Relaxed structures: InGa3N4

In InGa3N4, every In atom was replaced by As or Y. Each began in the structure of InGa3N4, and the atoms and the lattice relaxed within its symmetry.

AsGa3N4 (R3m), unstable to distortion according to a learned potential, relaxed in PBEsol (our DFT code):
{"group": "R3m", "cell": {"a": 3.195, "c": 33.581}, "sites": [["As", "3a", 0, 0, 0.7518], ["Ga", "3a", 0, 0, 0.2502], ["Ga", "3a", 0, 0, 0.5065], ["Ga", "3a", 0, 0, 0.9941], ["N", "3a", 0, 0, 0.1902], ["N", "3a", 0, 0, 0.4467], ["N", "3a", 0, 0, 0.6766], ["N", "3a", 0, 0, 0.9339]]}

AsGa3N4 (R3m), unstable to distortion according to a learned potential, relaxed in r2SCAN+D3(BJ)-ATM (our DFT code):
{"group": "R3m", "cell": {"a": 3.187, "c": 33.84}, "sites": [["As", "3a", 0, 0, 0.247], ["Ga", "3a", 0, 0, 0.0065], ["Ga", "3a", 0, 0, 0.4927], ["Ga", "3a", 0, 0, 0.7498], ["N", "3a", 0, 0, 0.0669], ["N", "3a", 0, 0, 0.3249], ["N", "3a", 0, 0, 0.5524], ["N", "3a", 0, 0, 0.8098]]}

AsGa3N4 (R3m), unstable to distortion according to a learned potential, relaxed in HSE06 (our DFT code):
{"group": "R3m", "cell": {"a": 3.194, "c": 33.763}, "sites": [["As", "3a", 0, 0, 0.7526], ["Ga", "3a", 0, 0, 0.2504], ["Ga", "3a", 0, 0, 0.5071], ["Ga", "3a", 0, 0, 0.9939], ["N", "3a", 0, 0, 0.1898], ["N", "3a", 0, 0, 0.4468], ["N", "3a", 0, 0, 0.6761], ["N", "3a", 0, 0, 0.9332]]}

AsGa3N4 (R3m), unstable to distortion according to a learned potential, relaxed in LDA (CP2K):
{"group": "R3m", "cell": {"a": 3.176, "c": 33.485}, "sites": [["As", "3a", 0, 0, 0.7514], ["Ga", "3a", 0, 0, 0.2501], ["Ga", "3a", 0, 0, 0.5065], ["Ga", "3a", 0, 0, 0.994], ["N", "3a", 0, 0, 0.1904], ["N", "3a", 0, 0, 0.4471], ["N", "3a", 0, 0, 0.6765], ["N", "3a", 0, 0, 0.934]]}

YGa3N4 (R3m), unstable to distortion according to a learned potential, relaxed in HSE06 (our DFT code):
{"group": "R3m", "cell": {"a": 3.299, "c": 32.887}, "sites": [["Ga", "3a", 0, 0, 0.2497], ["Ga", "3a", 0, 0, 0.5051], ["Ga", "3a", 0, 0, 0.994], ["N", "3a", 0, 0, 0.1903], ["N", "3a", 0, 0, 0.4461], ["N", "3a", 0, 0, 0.68], ["N", "3a", 0, 0, 0.9347], ["Y", "3a", 0, 0, 0.7501]]}

YGa3N4 (R3m), unstable to distortion according to a learned potential, relaxed in LDA (CP2K):
{"group": "R3m", "cell": {"a": 3.273, "c": 32.686}, "sites": [["Ga", "3a", 0, 0, 0.2498], ["Ga", "3a", 0, 0, 0.505], ["Ga", "3a", 0, 0, 0.9943], ["N", "3a", 0, 0, 0.1903], ["N", "3a", 0, 0, 0.446], ["N", "3a", 0, 0, 0.6801], ["N", "3a", 0, 0, 0.9348], ["Y", "3a", 0, 0, 0.7498]]}

AsGa3N4 (R3m), held on the lattice of InGa3N4, relaxed in r2SCAN (our DFT code):
{"group": "R3m", "cell": {"a": 3.263, "c": 32.237}, "sites": [["As", "3a", 0, 0, 0.2481], ["Ga", "3a", 0, 0, 0.0049], ["Ga", "3a", 0, 0, 0.4935], ["Ga", "3a", 0, 0, 0.7493], ["N", "3a", 0, 0, 0.0662], ["N", "3a", 0, 0, 0.3231], ["N", "3a", 0, 0, 0.5545], ["N", "3a", 0, 0, 0.8105]]}

AsGa3N4 (R3m), held on the lattice of InGa3N4, relaxed in PBEsol (our DFT code):
{"group": "R3m", "cell": {"a": 3.261, "c": 32.21}, "sites": [["As", "3a", 0, 0, 0.7513], ["Ga", "3a", 0, 0, 0.2506], ["Ga", "3a", 0, 0, 0.5059], ["Ga", "3a", 0, 0, 0.9954], ["N", "3a", 0, 0, 0.1895], ["N", "3a", 0, 0, 0.4449], ["N", "3a", 0, 0, 0.678], ["N", "3a", 0, 0, 0.9342]]}

AsGa3N4 (R3m), held on the lattice of InGa3N4, relaxed in r2SCAN+D3(BJ)-ATM (our DFT code):
{"group": "R3m", "cell": {"a": 3.256, "c": 32.174}, "sites": [["As", "3a", 0, 0, 0.2482], ["Ga", "3a", 0, 0, 0.0049], ["Ga", "3a", 0, 0, 0.4935], ["Ga", "3a", 0, 0, 0.7493], ["N", "3a", 0, 0, 0.0662], ["N", "3a", 0, 0, 0.323], ["N", "3a", 0, 0, 0.5545], ["N", "3a", 0, 0, 0.8105]]}

AsGa3N4 (R3m), held on the lattice of InGa3N4, relaxed in HSE06 (our DFT code):
{"group": "R3m", "cell": {"a": 3.262, "c": 32.183}, "sites": [["As", "3a", 0, 0, 0.7517], ["Ga", "3a", 0, 0, 0.2507], ["Ga", "3a", 0, 0, 0.5064], ["Ga", "3a", 0, 0, 0.9952], ["N", "3a", 0, 0, 0.1894], ["N", "3a", 0, 0, 0.4451], ["N", "3a", 0, 0, 0.6776], ["N", "3a", 0, 0, 0.9338]]}

AsGa3N4 (R3m), held on the lattice of InGa3N4, relaxed in LDA (CP2K):
{"group": "R3m", "cell": {"a": 3.247, "c": 32.071}, "sites": [["As", "3a", 0, 0, 0.751], ["Ga", "3a", 0, 0, 0.2507], ["Ga", "3a", 0, 0, 0.506], ["Ga", "3a", 0, 0, 0.9955], ["N", "3a", 0, 0, 0.1897], ["N", "3a", 0, 0, 0.4452], ["N", "3a", 0, 0, 0.6778], ["N", "3a", 0, 0, 0.9343]]}
